Relaxed structures: LaYO3

One point defect at a time was put into LaYO3: O vacancy; Y vacancy; La vacancy. The perfect cell has 30 atoms. Its lattice was held, and the atoms relaxed.

A neutral O vacancy in LaYO3 (P-6m2), 30-atom cell, spin-polarized, relaxed in r2SCAN:
{"group": "C2", "cell": {"a": 14.02, "b": 10.667, "c": 8.808, "beta": 109.58}, "sites": [["La", "4c", 0.0838, 0.4995, 0.4175], ["La", "4c", 0.0842, 0.007, 0.9144], ["La", "4c", 0.2498, 0.9989, 0.7479], ["O", "2b", 0, 0.3255, 0.5], ["O", "4c", 0.079, 0.5957, 0.1571], ["O", "4c", 0.0796, 0.0882, 0.6608], ["O", "4c", 0.087, 0.0851, 0.1745], ["O", "4c", 0.089, 0.5837, 0.6755], ["O", "4c", 0.1633, 0.8245, 0.8344], ["O", "4c", 0.1661, 0.3253, 0.3315], ["O", "4c", 0.2454, 0.0872, 0.4924], ["O", "4c", 0.2478, 0.586, 0.9918], ["Y", "4c", 0.0836, 0.1675, 0.4181], ["Y", "4c", 0.0869, 0.659, 0.9131], ["Y", "4c", 0.2492, 0.1666, 0.2522]]}

A neutral O vacancy in LaYO3 (P-6m2), 30-atom cell, spin-polarized, relaxed in PBEsol:
{"group": "C2", "cell": {"a": 13.92, "b": 10.589, "c": 8.745, "beta": 109.59}, "sites": [["La", "4c", 0.0838, 0.4995, 0.4174], ["La", "4c", 0.0841, 0.0072, 0.9145], ["La", "4c", 0.2498, 0.9989, 0.748], ["O", "2b", 0, 0.3257, 0.5], ["O", "4c", 0.0791, 0.5959, 0.1574], ["O", "4c", 0.0798, 0.0881, 0.6613], ["O", "4c", 0.087, 0.0848, 0.1745], ["O", "4c", 0.089, 0.5835, 0.6755], ["O", "4c", 0.1632, 0.8248, 0.8345], ["O", "4c", 0.166, 0.3255, 0.3314], ["O", "4c", 0.2456, 0.087, 0.4927], ["O", "4c", 0.248, 0.5859, 0.9921], ["Y", "4c", 0.0837, 0.1675, 0.4182], ["Y", "4c", 0.0869, 0.6591, 0.913], ["Y", "4c", 0.2493, 0.1666, 0.2523]]}

A neutral Y vacancy in LaYO3 (P-6m2), 30-atom cell, spin-polarized, relaxed in r2SCAN:
{"group": "R32", "cell": {"a": 10.667, "c": 18.893}, "sites": [["La", "9d", 0, 0.3275, 0], ["La", "9e", 0, 0.3085, 0.5], ["O", "18f", 0.0027, 0.1593, 0.0834], ["O", "18f", 0.0091, 0.1658, 0.2462], ["O", "18f", 0.013, 0.1736, 0.5951], ["Y", "3a", 0, 0, 0], ["Y", "6c", 0, 0, 0.1677], ["Y", "6c", 0, 0, 0.3364]]}

A neutral Y vacancy in LaYO3 (P-6m2), 30-atom cell, spin-polarized, relaxed in PBEsol:
{"group": "R32", "cell": {"a": 10.589, "c": 18.758}, "sites": [["La", "9d", 0, 0.3274, 0], ["La", "9e", 0, 0.3092, 0.5], ["O", "18f", 0.0036, 0.1597, 0.0836], ["O", "18f", 0.0075, 0.1653, 0.2465], ["O", "18f", 0.0104, 0.1728, 0.5947], ["Y", "3a", 0, 0, 0], ["Y", "6c", 0, 0, 0.1682], ["Y", "6c", 0, 0, 0.3373]]}

A neutral La vacancy in LaYO3 (P-6m2), 30-atom cell, spin-polarized, relaxed in r2SCAN:
{"group": "R32", "cell": {"a": 10.667, "c": 18.893}, "sites": [["La", "3a", 0, 0, 0], ["La", "6c", 0, 0, 0.1754], ["La", "6c", 0, 0, 0.3598], ["O", "18f", 0.0016, 0.83, 0.9143], ["O", "18f", 0.0046, 0.8275, 0.7471], ["O", "18f", 0.0049, 0.8136, 0.4137], ["Y", "9d", 0, 0.6726, 0], ["Y", "9e", 0, 0.6734, 0.5]]}

A neutral La vacancy in LaYO3 (P-6m2), 30-atom cell, spin-polarized, relaxed in PBEsol:
{"group": "R32", "cell": {"a": 10.589, "c": 18.758}, "sites": [["La", "3b", 0, 0, 0.5], ["La", "6c", 0, 0, 0.1416], ["La", "6c", 0, 0, 0.3243], ["O", "18f", 0.0012, 0.8306, 0.4143], ["O", "18f", 0.0017, 0.8128, 0.9136], ["O", "18f", 0.0033, 0.8267, 0.2472], ["Y", "9d", 0, 0.6733, 0], ["Y", "9e", 0, 0.6726, 0.5]]}
